Relaxed structures: V3RhAu

In V3RhAu, one Rh atom in 5 was replaced by Mn, Co or Ag. All runs used one cell of 25 atoms, in which the atoms and the lattice relaxed.

V3RhAu (I4mm), relaxed in r2SCAN:
{"group": "I4mm", "cell": {"a": 3.035, "c": 15.421}, "sites": [["Au", "2a", 0, 0, 0.6098], ["Rh", "2a", 0, 0, 0.236], ["V", "2a", 0, 0, 0.0021], ["V", "2a", 0, 0, 0.4173], ["V", "2a", 0, 0, 0.8183]]}

V3RhAu (I4mm), relaxed in PBEsol:
{"group": "I4mm", "cell": {"a": 3.003, "c": 15.403}, "sites": [["Au", "2a", 0, 0, 0.6097], ["Rh", "2a", 0, 0, 0.2349], ["V", "2a", 0, 0, 0.0026], ["V", "2a", 0, 0, 0.4169], ["V", "2a", 0, 0, 0.8195]]}

V3RhAu (I4mm), relaxed in HSE06:
{"group": "I4mm", "cell": {"a": 3.021, "c": 15.403}, "sites": [["Au", "2a", 0, 0, 0.6102], ["Rh", "2a", 0, 0, 0.2374], ["V", "2a", 0, 0, 0.0001], ["V", "2a", 0, 0, 0.4175], ["V", "2a", 0, 0, 0.8183]]}

Mn substituting for Rh in V3RhAu (I4mm), 1 in 5, spin-polarized, relaxed in r2SCAN (doubtful):
{"group": "I4", "cell": {"a": 6.785, "c": 15.452}, "sites": [["Au", "2a", 0, 0, 0.5903], ["Au", "8c", 0.1003, 0.3012, 0.0891], ["Mn", "2a", 0, 0, 0.9781], ["Rh", "8c", 0.1025, 0.3009, 0.4638], ["V", "2a", 0, 0, 0.1976], ["V", "2a", 0, 0, 0.3821], ["V", "2a", 0, 0, 0.7875], ["V", "8c", 0.1001, 0.3012, 0.2824], ["V", "8c", 0.1007, 0.3011, 0.8796], ["V", "8c", 0.1008, 0.2993, 0.6966]]}

Mn substituting for Rh in V3RhAu (I4mm), 1 in 5, spin-polarized, relaxed in PBEsol:
{"group": "I4", "cell": {"a": 6.726, "c": 15.231}, "sites": [["Au", "2a", 0, 0, 0.1902], ["Au", "8c", 0.0987, 0.293, 0.6883], ["Mn", "2a", 0, 0, 0.5615], ["Rh", "8c", 0.0974, 0.3011, 0.0665], ["V", "2a", 0, 0, 0.3821], ["V", "2a", 0, 0, 0.8], ["V", "2a", 0, 0, 0.9816], ["V", "8c", 0.098, 0.3021, 0.2967], ["V", "8c", 0.0981, 0.3004, 0.8836], ["V", "8c", 0.0987, 0.293, 0.4816]]}

Co substituting for Rh in V3RhAu (I4mm), 1 in 5, relaxed in r2SCAN:
{"group": "I4", "cell": {"a": 6.784, "c": 15.262}, "sites": [["Au", "2a", 0, 0, 0.1909], ["Au", "8c", 0.0984, 0.2932, 0.6879], ["Co", "2a", 0, 0, 0.5597], ["Rh", "8c", 0.098, 0.3005, 0.0651], ["V", "2a", 0, 0, 0.383], ["V", "2a", 0, 0, 0.7989], ["V", "2a", 0, 0, 0.982], ["V", "8c", 0.0984, 0.2936, 0.4836], ["V", "8c", 0.0984, 0.3018, 0.2974], ["V", "8c", 0.1004, 0.3002, 0.883]]}

Co substituting for Rh in V3RhAu (I4mm), 1 in 5, relaxed in PBEsol:
{"group": "I4", "cell": {"a": 6.731, "c": 15.184}, "sites": [["Au", "2a", 0, 0, 0.191], ["Au", "8c", 0.0986, 0.2928, 0.6878], ["Co", "2a", 0, 0, 0.5606], ["Rh", "8c", 0.0971, 0.3002, 0.0661], ["V", "2a", 0, 0, 0.3831], ["V", "2a", 0, 0, 0.7984], ["V", "2a", 0, 0, 0.9809], ["V", "8c", 0.0982, 0.302, 0.2968], ["V", "8c", 0.0984, 0.2935, 0.483], ["V", "8c", 0.1003, 0.3002, 0.8833]]}

Co substituting for Rh in V3RhAu (I4mm), 1 in 5, relaxed in HSE06:
{"group": "I4", "cell": {"a": 6.748, "c": 15.269}, "sites": [["Au", "2a", 0, 0, 0.1905], ["Au", "8c", 0.0985, 0.2943, 0.6878], ["Co", "2a", 0, 0, 0.5585], ["Rh", "8c", 0.099, 0.3004, 0.0636], ["V", "2a", 0, 0, 0.383], ["V", "2a", 0, 0, 0.8005], ["V", "2a", 0, 0, 0.9818], ["V", "8c", 0.0983, 0.2936, 0.4832], ["V", "8c", 0.0986, 0.3014, 0.2996], ["V", "8c", 0.1007, 0.3003, 0.8827]]}

Ag substituting for Rh in V3RhAu (I4mm), 1 in 5, relaxed in r2SCAN:
{"group": "I4", "cell": {"a": 6.782, "c": 15.557}, "sites": [["Ag", "2a", 0, 0, 0.9806], ["Au", "2a", 0, 0, 0.5906], ["Au", "8c", 0.1032, 0.3077, 0.0909], ["Rh", "8c", 0.1011, 0.3001, 0.4626], ["V", "2a", 0, 0, 0.1954], ["V", "2a", 0, 0, 0.3804], ["V", "2a", 0, 0, 0.7857], ["V", "8c", 0.101, 0.2992, 0.6978], ["V", "8c", 0.101, 0.3034, 0.8789], ["V", "8c", 0.1014, 0.3003, 0.282]]}

Ag substituting for Rh in V3RhAu (I4mm), 1 in 5, relaxed in PBEsol:
{"group": "I4", "cell": {"a": 6.716, "c": 15.514}, "sites": [["Ag", "2a", 0, 0, 0.5799], ["Au", "2a", 0, 0, 0.1906], ["Au", "8c", 0.1027, 0.3071, 0.691], ["Rh", "8c", 0.0999, 0.2998, 0.0639], ["V", "2a", 0, 0, 0.3856], ["V", "2a", 0, 0, 0.7951], ["V", "2a", 0, 0, 0.9787], ["V", "8c", 0.1009, 0.3003, 0.8825], ["V", "8c", 0.101, 0.299, 0.2976], ["V", "8c", 0.1011, 0.303, 0.4779]]}

Ag substituting for Rh in V3RhAu (I4mm), 1 in 5, relaxed in HSE06:
{"group": "I4", "cell": {"a": 6.755, "c": 15.54}, "sites": [["Ag", "2a", 0, 0, 0.5808], ["Au", "2a", 0, 0, 0.1902], ["Au", "8c", 0.1039, 0.3084, 0.6907], ["Rh", "8c", 0.1023, 0.3003, 0.0609], ["V", "2a", 0, 0, 0.3858], ["V", "2a", 0, 0, 0.7973], ["V", "2a", 0, 0, 0.981], ["V", "8c", 0.1007, 0.2992, 0.2996], ["V", "8c", 0.1009, 0.304, 0.4791], ["V", "8c", 0.1025, 0.3004, 0.8814]]}
